Relaxed structures: GaSe

One point defect at a time was put into strained GaSe: Ga vacancy (site 1 of 2); Ga vacancy (site 2 of 2); Se-on-Ga antisite (site 2 of 2). The perfect cell has 28 atoms. Its lattice was held, and the atoms relaxed.

GaSe (R3m), under -1% of biaxial strain in the (0001) plane, relaxed in PBE+D3(BJ) (GPAW):
{"group": "R3m", "cell": {"a": 3.742, "c": 23.95}, "sites": [["Ga", "3a", 0, 0, 0.0513], ["Ga", "3a", 0, 0, 0.9491], ["Se", "3a", 0, 0, 0.5655], ["Se", "3a", 0, 0, 0.7681]]}

A neutral Ga vacancy (site 1 of 2) in GaSe (R3m), under -1% of biaxial strain in the (0001) plane, 28-atom cell, relaxed in PBE+D3(BJ) (GPAW):
{"group": "R3", "cell": {"a": 9.901, "c": 23.95}, "sites": [["Ga", "3a", 0, 0, 0.2872], ["Ga", "9b", 0.0472, 0.2339, 0.0061], ["Ga", "9b", 0.0479, 0.2344, 0.9031], ["Ga", "9b", 0.1436, 0.7099, 0.3385], ["Ga", "9b", 0.1459, 0.7108, 0.2355], ["Se", "3a", 0, 0, 0.5151], ["Se", "3a", 0, 0, 0.7245], ["Se", "9b", 0.0427, 0.2119, 0.2051], ["Se", "9b", 0.0435, 0.2122, 0.3697], ["Se", "9b", 0.1429, 0.7165, 0.724], ["Se", "9b", 0.1439, 0.7169, 0.5183]]}

A neutral Ga vacancy (site 2 of 2) in GaSe (R3m), under -1% of biaxial strain in the (0001) plane, 28-atom cell, spin-polarized, relaxed in PBE+D3(BJ) (GPAW):
27
Lattice="-1.8711 -5.4014 7.9833 5.6133 1.0803 7.9833 -3.7422 4.3211 7.9833" pbc="T T T"
Ga 0.078 0.083 1.051
Se -0.01 -0.088 5.563
Ga -1.988 0.965 6.6
Ga -0.153 -2.173 6.89
Ga 1.812 0.956 6.909
Ga -1.772 1.143 9.034
Ga 0.097 -2.102 9.354
Ga 2 1.172 9.368
Se -1.289 3.612 9.381
Se -1.787 -3.269 10.426
Se 1.939 -3.213 10.441
Se 0.009 0.132 10.426
Se 3.972 0.056 10.426
Se -3.58 0.152 10.422
Se -3.879 -2.23 13.448
Se 3.607 -2.128 13.54
Se 1.7 0.986 13.499
Se -0.188 4.217 13.49
Se -0.224 -2.181 13.916
Se -2.003 0.886 13.909
Ga -0.047 2.125 14.848
Ga 1.794 -1.073 14.875
Ga -2.25 -1.3 15.044
Ga 1.915 -1.025 17.338
Ga 0.026 2.178 17.305
Se -0.009 -2.042 18.35
Ga -0.179 -0.044 22.563

A neutral Se-on-Ga antisite (site 2 of 2) in GaSe (R3m), under -1% of biaxial strain in the (0001) plane, 28-atom cell, spin-polarized, relaxed in PBE+D3(BJ) (GPAW):
{"group": "R3", "cell": {"a": 9.901, "c": 23.95}, "sites": [["Ga", "3a", 0, 0, 0.6495], ["Ga", "9b", 0.0457, 0.242, 0.4332], ["Ga", "9b", 0.0472, 0.2405, 0.3307], ["Ga", "9b", 0.1438, 0.7176, 0.6644], ["Ga", "9b", 0.1449, 0.7196, 0.7671], ["Se", "3a", 0, 0, 0.1492], ["Se", "3a", 0, 0, 0.7515], ["Se", "3a", 0, 0, 0.9482], ["Se", "9b", 0.049, 0.2485, 0.8216], ["Se", "9b", 0.0491, 0.2474, 0.6082], ["Se", "9b", 0.1408, 0.7111, 0.1481], ["Se", "9b", 0.1417, 0.7132, 0.948]]}
